Relaxed structures: Si3Ge7

Biaxial strain was applied to Si3Ge7 in the (0001) plane. Positive strain is tensile. Indices refer to the conventional cell of the ordered crystal (R3m). On the cubic axes of the simpler crystal in which Ge and Si aren't told apart, (0001) is of the type {111}. The atoms and the rest of the lattice relaxed, so that the only stress is the imposed one.

Si3Ge7 (R3m), relaxed in GAM (VASP):
{"group": "R3m", "cell": {"a": 4.03, "c": 49.398}, "sites": [["Ge", "3a", 0, 0, 0.1504], ["Ge", "3a", 0, 0, 0.2014], ["Ge", "3a", 0, 0, 0.3973], ["Ge", "3a", 0, 0, 0.5524], ["Ge", "3a", 0, 0, 0.7483], ["Ge", "3a", 0, 0, 0.7994], ["Ge", "3a", 0, 0, 0.9509], ["Si", "3a", 0, 0, 0.0003], ["Si", "3a", 0, 0, 0.348], ["Si", "3a", 0, 0, 0.6016]]}

Si3Ge7 (R3m), relaxed in AM05 (VASP):
{"group": "R3m", "cell": {"a": 3.973, "c": 48.647}, "sites": [["Ge", "3a", 0, 0, 0.1502], ["Ge", "3a", 0, 0, 0.2009], ["Ge", "3a", 0, 0, 0.3982], ["Ge", "3a", 0, 0, 0.5516], ["Ge", "3a", 0, 0, 0.7489], ["Ge", "3a", 0, 0, 0.7996], ["Ge", "3a", 0, 0, 0.9506], ["Si", "3a", 0, 0, 0.0003], ["Si", "3a", 0, 0, 0.3486], ["Si", "3a", 0, 0, 0.6011]]}

Si3Ge7 (R3m), relaxed in r2SCAN+SOC (our DFT code):
{"group": "R3m", "cell": {"a": 3.959, "c": 48.467}, "sites": [["Ge", "3a", 0, 0, 0.1502], ["Ge", "3a", 0, 0, 0.2008], ["Ge", "3a", 0, 0, 0.3984], ["Ge", "3a", 0, 0, 0.5514], ["Ge", "3a", 0, 0, 0.7491], ["Ge", "3a", 0, 0, 0.7997], ["Ge", "3a", 0, 0, 0.9505], ["Si", "3a", 0, 0, 0.0002], ["Si", "3a", 0, 0, 0.3488], ["Si", "3a", 0, 0, 0.6009]]}

Si3Ge7 (R3m), -2% biaxial strain in the (0001) plane, relaxed in r2SCAN (our DFT code):
{"group": "R3m", "cell": {"a": 3.88, "c": 48.824}, "sites": [["Ge", "3a", 0, 0, 0.1505], ["Ge", "3a", 0, 0, 0.2005], ["Ge", "3a", 0, 0, 0.3982], ["Ge", "3a", 0, 0, 0.5517], ["Ge", "3a", 0, 0, 0.7493], ["Ge", "3a", 0, 0, 0.7994], ["Ge", "3a", 0, 0, 0.9507], ["Si", "3a", 0, 0, 0], ["Si", "3a", 0, 0, 0.349], ["Si", "3a", 0, 0, 0.6007]]}

Si3Ge7 (R3m), -2% biaxial strain in the (0001) plane, relaxed in PBEsol (our DFT code):
{"group": "R3m", "cell": {"a": 3.878, "c": 48.824}, "sites": [["Ge", "3a", 0, 0, 0.1505], ["Ge", "3a", 0, 0, 0.2006], ["Ge", "3a", 0, 0, 0.398], ["Ge", "3a", 0, 0, 0.5518], ["Ge", "3a", 0, 0, 0.7493], ["Ge", "3a", 0, 0, 0.7993], ["Ge", "3a", 0, 0, 0.9508], ["Si", "3a", 0, 0, 0], ["Si", "3a", 0, 0, 0.3489], ["Si", "3a", 0, 0, 0.6008]]}

Si3Ge7 (R3m), -2% biaxial strain in the (0001) plane, relaxed in GAM (VASP):
{"group": "R3m", "cell": {"a": 3.949, "c": 49.694}, "sites": [["Ge", "3a", 0, 0, 0.0489], ["Ge", "3a", 0, 0, 0.2009], ["Ge", "3a", 0, 0, 0.2515], ["Ge", "3a", 0, 0, 0.4474], ["Ge", "3a", 0, 0, 0.6029], ["Ge", "3a", 0, 0, 0.7988], ["Ge", "3a", 0, 0, 0.8494], ["Si", "3a", 0, 0, 0.3986], ["Si", "3a", 0, 0, 0.6518], ["Si", "3a", 0, 0, 0.9999]]}

Si3Ge7 (R3m), -2% biaxial strain in the (0001) plane, relaxed in AM05 (VASP):
{"group": "R3m", "cell": {"a": 3.894, "c": 49.04}, "sites": [["Ge", "3a", 0, 0, 0.1505], ["Ge", "3a", 0, 0, 0.2006], ["Ge", "3a", 0, 0, 0.3979], ["Ge", "3a", 0, 0, 0.5519], ["Ge", "3a", 0, 0, 0.7492], ["Ge", "3a", 0, 0, 0.7993], ["Ge", "3a", 0, 0, 0.9508], ["Si", "3a", 0, 0, 0.0001], ["Si", "3a", 0, 0, 0.3488], ["Si", "3a", 0, 0, 0.6008]]}

Si3Ge7 (R3m), -2% biaxial strain in the (0001) plane, relaxed in r2SCAN+SOC (our DFT code):
{"group": "R3m", "cell": {"a": 3.88, "c": 48.822}, "sites": [["Ge", "3a", 0, 0, 0.0493], ["Ge", "3a", 0, 0, 0.2006], ["Ge", "3a", 0, 0, 0.2507], ["Ge", "3a", 0, 0, 0.4483], ["Ge", "3a", 0, 0, 0.6018], ["Ge", "3a", 0, 0, 0.7995], ["Ge", "3a", 0, 0, 0.8495], ["Si", "3a", 0, 0, 0.3993], ["Si", "3a", 0, 0, 0.651], ["Si", "3a", 0, 0, 0]]}

Si3Ge7 (R3m), -2% biaxial strain in the (0001) plane, relaxed in HSE06 (our DFT code):
{"group": "R3m", "cell": {"a": 3.884, "c": 48.923}, "sites": [["Ge", "3a", 0, 0, 0.1505], ["Ge", "3a", 0, 0, 0.2005], ["Ge", "3a", 0, 0, 0.3981], ["Ge", "3a", 0, 0, 0.5518], ["Ge", "3a", 0, 0, 0.7493], ["Ge", "3a", 0, 0, 0.7994], ["Ge", "3a", 0, 0, 0.9508], ["Si", "3a", 0, 0, 0], ["Si", "3a", 0, 0, 0.3489], ["Si", "3a", 0, 0, 0.6007]]}

Si3Ge7 (R3m), -1% biaxial strain in the (0001) plane, relaxed in r2SCAN (our DFT code):
{"group": "R3m", "cell": {"a": 3.92, "c": 48.642}, "sites": [["Ge", "3a", 0, 0, 0.1503], ["Ge", "3a", 0, 0, 0.2007], ["Ge", "3a", 0, 0, 0.3983], ["Ge", "3a", 0, 0, 0.5516], ["Ge", "3a", 0, 0, 0.7492], ["Ge", "3a", 0, 0, 0.7995], ["Ge", "3a", 0, 0, 0.9506], ["Si", "3a", 0, 0, 0.0001], ["Si", "3a", 0, 0, 0.3489], ["Si", "3a", 0, 0, 0.6008]]}

Si3Ge7 (R3m), -1% biaxial strain in the (0001) plane, relaxed in PBEsol (our DFT code):
{"group": "R3m", "cell": {"a": 3.917, "c": 48.619}, "sites": [["Ge", "3a", 0, 0, 0.1504], ["Ge", "3a", 0, 0, 0.2007], ["Ge", "3a", 0, 0, 0.3982], ["Ge", "3a", 0, 0, 0.5517], ["Ge", "3a", 0, 0, 0.7492], ["Ge", "3a", 0, 0, 0.7995], ["Ge", "3a", 0, 0, 0.9506], ["Si", "3a", 0, 0, 0.0002], ["Si", "3a", 0, 0, 0.3488], ["Si", "3a", 0, 0, 0.6009]]}

Si3Ge7 (R3m), -1% biaxial strain in the (0001) plane, relaxed in GAM (VASP):
{"group": "R3m", "cell": {"a": 3.989, "c": 49.541}, "sites": [["Ge", "3a", 0, 0, 0.1505], ["Ge", "3a", 0, 0, 0.2013], ["Ge", "3a", 0, 0, 0.3972], ["Ge", "3a", 0, 0, 0.5525], ["Ge", "3a", 0, 0, 0.7484], ["Ge", "3a", 0, 0, 0.7992], ["Ge", "3a", 0, 0, 0.951], ["Si", "3a", 0, 0, 0.0002], ["Si", "3a", 0, 0, 0.3481], ["Si", "3a", 0, 0, 0.6015]]}

Si3Ge7 (R3m), -1% biaxial strain in the (0001) plane, relaxed in AM05 (VASP):
{"group": "R3m", "cell": {"a": 3.934, "c": 48.838}, "sites": [["Ge", "3a", 0, 0, 0.1504], ["Ge", "3a", 0, 0, 0.2007], ["Ge", "3a", 0, 0, 0.3981], ["Ge", "3a", 0, 0, 0.5518], ["Ge", "3a", 0, 0, 0.7491], ["Ge", "3a", 0, 0, 0.7994], ["Ge", "3a", 0, 0, 0.9507], ["Si", "3a", 0, 0, 0.0002], ["Si", "3a", 0, 0, 0.3487], ["Si", "3a", 0, 0, 0.601]]}

Si3Ge7 (R3m), -1% biaxial strain in the (0001) plane, relaxed in r2SCAN+SOC (our DFT code):
{"group": "R3m", "cell": {"a": 3.919, "c": 48.64}, "sites": [["Ge", "3a", 0, 0, 0.0494], ["Ge", "3a", 0, 0, 0.2005], ["Ge", "3a", 0, 0, 0.2508], ["Ge", "3a", 0, 0, 0.4484], ["Ge", "3a", 0, 0, 0.6017], ["Ge", "3a", 0, 0, 0.7993], ["Ge", "3a", 0, 0, 0.8497], ["Si", "3a", 0, 0, 0.3992], ["Si", "3a", 0, 0, 0.6511], ["Si", "3a", 0, 0, 0.9999]]}

Si3Ge7 (R3m), -1% biaxial strain in the (0001) plane, relaxed in HSE06 (our DFT code):
{"group": "R3m", "cell": {"a": 3.924, "c": 48.736}, "sites": [["Ge", "3a", 0, 0, 0.1504], ["Ge", "3a", 0, 0, 0.2007], ["Ge", "3a", 0, 0, 0.3982], ["Ge", "3a", 0, 0, 0.5516], ["Ge", "3a", 0, 0, 0.7492], ["Ge", "3a", 0, 0, 0.7995], ["Ge", "3a", 0, 0, 0.9506], ["Si", "3a", 0, 0, 0.0001], ["Si", "3a", 0, 0, 0.3488], ["Si", "3a", 0, 0, 0.6009]]}

Si3Ge7 (R3m), +1% biaxial strain in the (0001) plane, relaxed in r2SCAN (our DFT code):
{"group": "R3m", "cell": {"a": 3.999, "c": 48.305}, "sites": [["Ge", "3a", 0, 0, 0.1501], ["Ge", "3a", 0, 0, 0.2009], ["Ge", "3a", 0, 0, 0.3985], ["Ge", "3a", 0, 0, 0.5513], ["Ge", "3a", 0, 0, 0.749], ["Ge", "3a", 0, 0, 0.7998], ["Ge", "3a", 0, 0, 0.9504], ["Si", "3a", 0, 0, 0.0003], ["Si", "3a", 0, 0, 0.3487], ["Si", "3a", 0, 0, 0.601]]}

Si3Ge7 (R3m), +1% biaxial strain in the (0001) plane, relaxed in PBEsol (our DFT code):
{"group": "R3m", "cell": {"a": 3.997, "c": 48.24}, "sites": [["Ge", "3a", 0, 0, 0.0496], ["Ge", "3a", 0, 0, 0.2003], ["Ge", "3a", 0, 0, 0.2511], ["Ge", "3a", 0, 0, 0.4486], ["Ge", "3a", 0, 0, 0.6015], ["Ge", "3a", 0, 0, 0.799], ["Ge", "3a", 0, 0, 0.8499], ["Si", "3a", 0, 0, 0.3989], ["Si", "3a", 0, 0, 0.6514], ["Si", "3a", 0, 0, 0.9996]]}

Si3Ge7 (R3m), +1% biaxial strain in the (0001) plane, relaxed in GAM (VASP):
{"group": "R3m", "cell": {"a": 4.07, "c": 49.26}, "sites": [["Ge", "3a", 0, 0, 0.1503], ["Ge", "3a", 0, 0, 0.2015], ["Ge", "3a", 0, 0, 0.3974], ["Ge", "3a", 0, 0, 0.5523], ["Ge", "3a", 0, 0, 0.7482], ["Ge", "3a", 0, 0, 0.7995], ["Ge", "3a", 0, 0, 0.9508], ["Si", "3a", 0, 0, 0.0004], ["Si", "3a", 0, 0, 0.3479], ["Si", "3a", 0, 0, 0.6016]]}

Si3Ge7 (R3m), +1% biaxial strain in the (0001) plane, relaxed in AM05 (VASP):
{"group": "R3m", "cell": {"a": 4.013, "c": 48.465}, "sites": [["Ge", "3a", 0, 0, 0.0496], ["Ge", "3a", 0, 0, 0.2003], ["Ge", "3a", 0, 0, 0.2512], ["Ge", "3a", 0, 0, 0.4485], ["Ge", "3a", 0, 0, 0.6017], ["Ge", "3a", 0, 0, 0.799], ["Ge", "3a", 0, 0, 0.8499], ["Si", "3a", 0, 0, 0.3988], ["Si", "3a", 0, 0, 0.6515], ["Si", "3a", 0, 0, 0.9996]]}

Si3Ge7 (R3m), +1% biaxial strain in the (0001) plane, relaxed in r2SCAN+SOC (our DFT code):
{"group": "R3m", "cell": {"a": 3.998, "c": 48.303}, "sites": [["Ge", "3a", 0, 0, 0.1501], ["Ge", "3a", 0, 0, 0.2009], ["Ge", "3a", 0, 0, 0.3985], ["Ge", "3a", 0, 0, 0.5513], ["Ge", "3a", 0, 0, 0.749], ["Ge", "3a", 0, 0, 0.7998], ["Ge", "3a", 0, 0, 0.9504], ["Si", "3a", 0, 0, 0.0003], ["Si", "3a", 0, 0, 0.3487], ["Si", "3a", 0, 0, 0.601]]}

Si3Ge7 (R3m), +1% biaxial strain in the (0001) plane, relaxed in HSE06 (our DFT code):
{"group": "R3m", "cell": {"a": 4.003, "c": 48.393}, "sites": [["Ge", "3a", 0, 0, 0.1501], ["Ge", "3a", 0, 0, 0.2009], ["Ge", "3a", 0, 0, 0.3985], ["Ge", "3a", 0, 0, 0.5514], ["Ge", "3a", 0, 0, 0.7489], ["Ge", "3a", 0, 0, 0.7997], ["Ge", "3a", 0, 0, 0.9504], ["Si", "3a", 0, 0, 0.0003], ["Si", "3a", 0, 0, 0.3487], ["Si", "3a", 0, 0, 0.601]]}

Si3Ge7 (R3m), +2% biaxial strain in the (0001) plane, relaxed in r2SCAN (our DFT code):
{"group": "R3m", "cell": {"a": 4.038, "c": 48.15}, "sites": [["Ge", "3a", 0, 0, 0.0497], ["Ge", "3a", 0, 0, 0.2001], ["Ge", "3a", 0, 0, 0.2511], ["Ge", "3a", 0, 0, 0.4488], ["Ge", "3a", 0, 0, 0.6014], ["Ge", "3a", 0, 0, 0.799], ["Ge", "3a", 0, 0, 0.85], ["Si", "3a", 0, 0, 0.3989], ["Si", "3a", 0, 0, 0.6514], ["Si", "3a", 0, 0, 0.9996]]}

Si3Ge7 (R3m), +2% biaxial strain in the (0001) plane, relaxed in PBEsol (our DFT code):
{"group": "R3m", "cell": {"a": 4.036, "c": 48.057}, "sites": [["Ge", "3a", 0, 0, 0.0497], ["Ge", "3a", 0, 0, 0.2001], ["Ge", "3a", 0, 0, 0.2512], ["Ge", "3a", 0, 0, 0.4487], ["Ge", "3a", 0, 0, 0.6014], ["Ge", "3a", 0, 0, 0.7989], ["Ge", "3a", 0, 0, 0.85], ["Si", "3a", 0, 0, 0.3988], ["Si", "3a", 0, 0, 0.6515], ["Si", "3a", 0, 0, 0.9995]]}

Si3Ge7 (R3m), +2% biaxial strain in the (0001) plane, relaxed in GAM (VASP):
{"group": "R3m", "cell": {"a": 4.11, "c": 49.135}, "sites": [["Ge", "3a", 0, 0, 0.1502], ["Ge", "3a", 0, 0, 0.2016], ["Ge", "3a", 0, 0, 0.3975], ["Ge", "3a", 0, 0, 0.5522], ["Ge", "3a", 0, 0, 0.7481], ["Ge", "3a", 0, 0, 0.7995], ["Ge", "3a", 0, 0, 0.9507], ["Si", "3a", 0, 0, 0.0005], ["Si", "3a", 0, 0, 0.3479], ["Si", "3a", 0, 0, 0.6017]]}

Si3Ge7 (R3m), +2% biaxial strain in the (0001) plane, relaxed in AM05 (VASP):
{"group": "R3m", "cell": {"a": 4.053, "c": 48.286}, "sites": [["Ge", "3a", 0, 0, 0.15], ["Ge", "3a", 0, 0, 0.2011], ["Ge", "3a", 0, 0, 0.3985], ["Ge", "3a", 0, 0, 0.5514], ["Ge", "3a", 0, 0, 0.7487], ["Ge", "3a", 0, 0, 0.7998], ["Ge", "3a", 0, 0, 0.9503], ["Si", "3a", 0, 0, 0.0005], ["Si", "3a", 0, 0, 0.3484], ["Si", "3a", 0, 0, 0.6013]]}

Si3Ge7 (R3m), +2% biaxial strain in the (0001) plane, relaxed in r2SCAN+SOC (our DFT code):
{"group": "R3m", "cell": {"a": 4.038, "c": 48.147}, "sites": [["Ge", "3a", 0, 0, 0.15], ["Ge", "3a", 0, 0, 0.201], ["Ge", "3a", 0, 0, 0.3987], ["Ge", "3a", 0, 0, 0.5512], ["Ge", "3a", 0, 0, 0.7489], ["Ge", "3a", 0, 0, 0.7999], ["Ge", "3a", 0, 0, 0.9503], ["Si", "3a", 0, 0, 0.0004], ["Si", "3a", 0, 0, 0.3486], ["Si", "3a", 0, 0, 0.6011]]}

Si3Ge7 (R3m), +2% biaxial strain in the (0001) plane, relaxed in HSE06 (our DFT code):
{"group": "R3m", "cell": {"a": 4.043, "c": 48.236}, "sites": [["Ge", "3a", 0, 0, 0.0497], ["Ge", "3a", 0, 0, 0.2001], ["Ge", "3a", 0, 0, 0.2512], ["Ge", "3a", 0, 0, 0.4487], ["Ge", "3a", 0, 0, 0.6014], ["Ge", "3a", 0, 0, 0.799], ["Ge", "3a", 0, 0, 0.85], ["Si", "3a", 0, 0, 0.3989], ["Si", "3a", 0, 0, 0.6514], ["Si", "3a", 0, 0, 0.9996]]}

Si3Ge7 (R3m), +2% biaxial strain in the (0001) plane, other dimensions held, relaxed in r2SCAN (our DFT code):
{"group": "R3m", "cell": {"a": 4.038, "c": 48.469}, "sites": [["Ge", "3a", 0, 0, 0.0497], ["Ge", "3a", 0, 0, 0.2002], ["Ge", "3a", 0, 0, 0.2511], ["Ge", "3a", 0, 0, 0.4487], ["Ge", "3a", 0, 0, 0.6014], ["Ge", "3a", 0, 0, 0.799], ["Ge", "3a", 0, 0, 0.8499], ["Si", "3a", 0, 0, 0.399], ["Si", "3a", 0, 0, 0.6513], ["Si", "3a", 0, 0, 0.9996]]}

Si3Ge7 (R3m), +2% biaxial strain in the (0001) plane, other dimensions held, relaxed in PBEsol (our DFT code):
{"group": "R3m", "cell": {"a": 4.036, "c": 48.425}, "sites": [["Ge", "3a", 0, 0, 0.0497], ["Ge", "3a", 0, 0, 0.2002], ["Ge", "3a", 0, 0, 0.2512], ["Ge", "3a", 0, 0, 0.4487], ["Ge", "3a", 0, 0, 0.6015], ["Ge", "3a", 0, 0, 0.799], ["Ge", "3a", 0, 0, 0.8499], ["Si", "3a", 0, 0, 0.3989], ["Si", "3a", 0, 0, 0.6514], ["Si", "3a", 0, 0, 0.9996]]}

Si3Ge7 (R3m), +2% biaxial strain in the (0001) plane, other dimensions held, relaxed in GAM (VASP):
{"group": "R3m", "cell": {"a": 4.11, "c": 49.399}, "sites": [["Ge", "3a", 0, 0, 0.1502], ["Ge", "3a", 0, 0, 0.2016], ["Ge", "3a", 0, 0, 0.3975], ["Ge", "3a", 0, 0, 0.5523], ["Ge", "3a", 0, 0, 0.7481], ["Ge", "3a", 0, 0, 0.7995], ["Ge", "3a", 0, 0, 0.9508], ["Si", "3a", 0, 0, 0.0004], ["Si", "3a", 0, 0, 0.3479], ["Si", "3a", 0, 0, 0.6017]]}

Si3Ge7 (R3m), +2% biaxial strain in the (0001) plane, other dimensions held, relaxed in AM05 (VASP):
{"group": "R3m", "cell": {"a": 4.053, "c": 48.647}, "sites": [["Ge", "3a", 0, 0, 0.1501], ["Ge", "3a", 0, 0, 0.2011], ["Ge", "3a", 0, 0, 0.3984], ["Ge", "3a", 0, 0, 0.5514], ["Ge", "3a", 0, 0, 0.7488], ["Ge", "3a", 0, 0, 0.7998], ["Ge", "3a", 0, 0, 0.9504], ["Si", "3a", 0, 0, 0.0004], ["Si", "3a", 0, 0, 0.3485], ["Si", "3a", 0, 0, 0.6012]]}

Si3Ge7 (R3m), +2% biaxial strain in the (0001) plane, other dimensions held, relaxed in r2SCAN+SOC (our DFT code):
{"group": "R3m", "cell": {"a": 4.038, "c": 48.467}, "sites": [["Ge", "3a", 0, 0, 0.1501], ["Ge", "3a", 0, 0, 0.201], ["Ge", "3a", 0, 0, 0.3986], ["Ge", "3a", 0, 0, 0.5513], ["Ge", "3a", 0, 0, 0.7489], ["Ge", "3a", 0, 0, 0.7998], ["Ge", "3a", 0, 0, 0.9503], ["Si", "3a", 0, 0, 0.0004], ["Si", "3a", 0, 0, 0.3487], ["Si", "3a", 0, 0, 0.601]]}

Si3Ge7 (R3m), +2% biaxial strain in the (0001) plane, other dimensions held, relaxed in HSE06 (our DFT code):
{"group": "R3m", "cell": {"a": 4.043, "c": 48.558}, "sites": [["Ge", "3a", 0, 0, 0.0496], ["Ge", "3a", 0, 0, 0.2002], ["Ge", "3a", 0, 0, 0.2511], ["Ge", "3a", 0, 0, 0.4487], ["Ge", "3a", 0, 0, 0.6015], ["Ge", "3a", 0, 0, 0.799], ["Ge", "3a", 0, 0, 0.8499], ["Si", "3a", 0, 0, 0.3989], ["Si", "3a", 0, 0, 0.6514], ["Si", "3a", 0, 0, 0.9996]]}
